Crystal record: Y3RhZn2 (P4/mmm)

This crystal was derived from Y3PtZn2 (P4/mmm) by replacing Pt by Rh.

We optimised the atoms and lattice with plane-wave r2SCAN, keeping the symmetry. For comparison we relaxed it with the hybrid HSE06.

Computing times, on virtual CPUs of a shared AMD EPYC server
Method | k-points | One run
r2SCAN | 10×10×3 | 30 s on 1 CPU
r2SCAN+D3(BJ)-ATM | 10×10×3 | 14 s on 1 CPU
HSE06 | 8×8×3 | 54 s on 2 CPUs
One run is the wall time to compute the 6-atom cell from scratch, at fixed geometry with those k-points, plus any analysis of its bands, orbitals and charges, which differs between methods.

The plasma energy is the unscreened one, from the bands' slopes on the Fermi surface, which was sampled on a fine grid of its own, and not on the k-mesh. It is not the plasmon's energy, which is shifted by transitions between bands. Among metals that have been measured, Drude fits to optical data mostly come within 10% of such values for simple and noble metals. They are up to about 40% lower for transition metals and their compounds, and lower still for strongly correlated ones. The mean over directions is a root mean square. The product ρλ of resistivity and mean free path follows from the Fermi surface alone, which was sampled on a fine grid of its own, and not on the k-mesh. It assumes one mean free path λ for all electrons, and gives neither ρ nor λ by itself. The smaller it is, the less resistivity a thin film's or wire's surfaces add. As a guide to real films it is rough: among metals that have been measured, fits to resistivity against thickness match it for some, and are larger for most, at times tenfold. The mean over directions is a harmonic one, and can be far from the value in any one direction: here the values in the basal plane and along c differ by a factor of up to 1.9. HSE06 tends to make a metal's bands too wide and its moments too large, so a GGA is often nearer to measurement.

The crystal is tetragonal (P4/mmm). Its primitive cell in POSCAR format:
Y3RhZn2
1.0
3.5162 0 0
0 3.5162 0
0 0 10.5353
Zn Y Rh
2 3 1
Direct
0.5 0.5 0.1687
0.5 0.5 0.8313
0 0 0
0 0 0.3445
0 0 0.6555
0.5 0.5 0.5

Property | Method and value
Formation energy (eV/atom) | r2SCAN gives −0.569, HSE06 gives −0.608
Volume per atom (Å³) | r2SCAN gives 21.71, HSE06 gives 22.01
Drude plasma energy (mean over directions), in eV | r2SCAN gives 4.51
Resistivity times mean free path, ρλ (mean over directions), in 10⁻¹⁶ Ω m² | r2SCAN gives 12.9

It has no band gap in r2SCAN, and the states at the Fermi level are mainly Y d. It has none in HSE06 either.

At 0 K, PBEsol in a DFT program finds no imaginary vibration in a supercell of 192 atoms.